Crystal record: CaRh5 (P6/mmm)

CaRh5 was derived from CaCo5 (P6/mmm) by replacing Co by Rh.

Structure relaxed by r2SCAN in the program VASP. Also run on that structure: PBEsol+SOC (VASP). Relaxed separately: PBEsol (VASP) and the machine-learned potential PET-OMat-S.

Computing times, on virtual CPUs of a shared Intel Xeon server
Method | k-points | One run
r2SCAN (VASP) | 10×10×10 | not given
r2SCAN (GPAW) | 10×10×10 | 2.7 min on 8 CPUs
PBEsol (VASP) | 10×10×10 | not given
PBEsol+SOC (VASP) | 10×10×10 | not given
SCAN (VASP) | 10×10×10 | not given
RPA@PBEsol (VASP) | n/a | not given
PET-OMat-S | n/a | under 1 s on 1 CPU
PBEsol+DMFT (w2dynamics) | 12×12×12 | not given
One run is the wall time to compute the 6-atom cell from scratch, at fixed geometry with those k-points, plus any analysis of its bands, orbitals and charges, which differs between methods. The RPA's time for a cell covers about twenty starts of its program, on the primitive cell and several k-meshes, which count as one run. DMFT's k-points and times are for primitive cells, which can have fewer atoms, and one run covers its bands and all the iterations of its loop.

A machine-learned potential finds that this structure, once disturbed, distorts and gains at least 28 meV per atom. The density of states is a broadened average over interpolated bands, and can be 20% or more from the value at the Fermi level itself.

Property | r2SCAN | PBEsol | PBEsol+SOC | PET-OMat-S
Formation energy (eV/atom) | −0.087 | −0.016 | n/a | −0.066
Volume per atom (Å³) | 16.82 | 16.46 | n/a | 17.17
Bulk modulus (GPa) | n/a | n/a | n/a | 154
Density of states at E_F (states/eV per atom) | 1.34 | 1.43 | 1.46 | n/a

It has no band gap in r2SCAN, and the states at the Fermi level are mainly Rh d. Dynamical mean-field theory (PBEsol+DMFT in w2dynamics; U = 4.5 eV and J = 0.67 eV on Rh d) describes the paramagnet at 600 K. Such results depend on U and J. The paramagnet is a Fermi liquid. It has a mass enhancement of 1.3 and no large unscreened d moment.

At 0 K, PET-OMat-S finds it unstable, with imaginary vibration in a supercell of 48 atoms (down to 68i cm⁻¹). The RPA's numerical error is about 5 meV per atom in a crystal with a clear gap and 15 in one without (40 in a magnetic metal), or at times three times that, so it doesn't resolve smaller differences. In RPA@PBEsol (VASP), at the r2SCAN geometry and so with some strain energy, this crystal's formation energy from the elements is 0.010 eV/atom.

The crystal is hexagonal (P6/mmm). Its primitive cell in JSON:
{"lattice_angstrom": [[2.6129, 4.5257, 0.0], [2.6129, -4.5257, 0.0], [0.0, 0.0, -4.2663]], "species": ["Ca", "Rh", "Rh", "Rh", "Rh", "Rh"], "fractional": [[0.0, 0.0, 0.0], [0.3333, 0.6667, 0.0], [0.6667, 0.3333, 0.0], [0.5, 0.0, 0.5], [0.5, 0.5, 0.5], [0.0, 0.5, 0.5]]}